Relaxed structures: TaTcIrAl

The Al and Ta atoms of TaTcIrAl were arranged in different patterns on the sites that they share. All patterns used one cell of 16 atoms with 8 of these sites, and the atoms and the lattice relaxed.

TaTcIrAl (F-43m), relaxed in PBEsol (VASP):
{"group": "F-43m", "cell": {"a": 6.174}, "sites": [["Al", "4b", 0, 0, 0.5], ["Ir", "4d", 0.25, 0.25, 0.75], ["Ta", "4a", 0, 0, 0], ["Tc", "4c", 0.25, 0.25, 0.25]]}

TaTcIrAl (F-43m), relaxed in LAK (VASP):
{"group": "F-43m", "cell": {"a": 6.252}, "sites": [["Al", "4b", 0, 0, 0.5], ["Ir", "4d", 0.25, 0.25, 0.75], ["Ta", "4a", 0, 0, 0], ["Tc", "4c", 0.25, 0.25, 0.25]]}

TaTcIrAl (F-43m), relaxed in MS1 (VASP):
{"group": "F-43m", "cell": {"a": 6.177}, "sites": [["Al", "4b", 0, 0, 0.5], ["Ir", "4d", 0.25, 0.25, 0.75], ["Ta", "4a", 0, 0, 0], ["Tc", "4c", 0.25, 0.25, 0.25]]}

TaTcIrAl (P42/mmc), relaxed in PBEsol (VASP):
{"group": "P4_2/mmc", "cell": {"a": 4.333, "c": 6.256}, "sites": [["Al", "2e", 0, 0, 0.25], ["Ir", "2d", 0, 0.5, 0.5], ["Ta", "2f", 0.5, 0.5, 0.25], ["Tc", "2c", 0, 0.5, 0]]}

TaTcIrAl (P42/mmc), relaxed in MS1 (VASP):
{"group": "P4_2/mmc", "cell": {"a": 4.34, "c": 6.246}, "sites": [["Al", "2e", 0, 0, 0.25], ["Ir", "2d", 0, 0.5, 0.5], ["Ta", "2f", 0.5, 0.5, 0.25], ["Tc", "2c", 0, 0.5, 0]]}

TaTcIrAl (P-43m), relaxed in PBEsol (VASP):
{"group": "P-43m", "cell": {"a": 6.172}, "sites": [["Al", "1b", 0.5, 0.5, 0.5], ["Al", "3c", 0, 0.5, 0.5], ["Ir", "4e", 0.2565, 0.2565, 0.2565], ["Ta", "1a", 0, 0, 0], ["Ta", "3d", 0, 0, 0.5], ["Tc", "4e", 0.2495, 0.2495, 0.7505]]}

TaTcIrAl (P-43m), relaxed in LAK (VASP):
{"group": "P-43m", "cell": {"a": 6.254}, "sites": [["Al", "1b", 0.5, 0.5, 0.5], ["Al", "3c", 0, 0.5, 0.5], ["Ir", "4e", 0.2543, 0.2543, 0.2543], ["Ta", "1a", 0, 0, 0], ["Ta", "3d", 0, 0, 0.5], ["Tc", "4e", 0.2499, 0.2499, 0.7501]]}

TaTcIrAl (P-43m), relaxed in MS1 (VASP):
{"group": "P-43m", "cell": {"a": 6.176}, "sites": [["Al", "1b", 0.5, 0.5, 0.5], ["Al", "3c", 0, 0.5, 0.5], ["Ir", "4e", 0.2545, 0.2545, 0.2545], ["Ta", "1a", 0, 0, 0], ["Ta", "3d", 0, 0, 0.5], ["Tc", "4e", 0.2499, 0.2499, 0.7501]]}

TaTcIrAl (P4/nmm), relaxed in r2SCAN (VASP):
{"group": "P4/nmm", "origin": 2, "cell": {"a": 4.409, "c": 6.118}, "sites": [["Al", "2b", 0.25, 0.75, 0.5], ["Ir", "2c", 0.25, 0.25, 0.737], ["Ta", "2a", 0.25, 0.75, 0], ["Tc", "2c", 0.25, 0.25, 0.2491]]}

TaTcIrAl (P4/nmm), relaxed in PBEsol (VASP):
{"group": "P4/nmm", "origin": 2, "cell": {"a": 4.39, "c": 6.092}, "sites": [["Al", "2b", 0.25, 0.75, 0.5], ["Ir", "2c", 0.25, 0.25, 0.7364], ["Ta", "2a", 0.25, 0.75, 0], ["Tc", "2c", 0.25, 0.25, 0.2489]]}

TaTcIrAl (P4/nmm), relaxed in MS1 (VASP):
{"group": "P4/nmm", "origin": 2, "cell": {"a": 4.39, "c": 6.101}, "sites": [["Al", "2b", 0.25, 0.75, 0.5], ["Ir", "2c", 0.25, 0.25, 0.7394], ["Ta", "2a", 0.25, 0.75, 0], ["Tc", "2c", 0.25, 0.25, 0.2498]]}
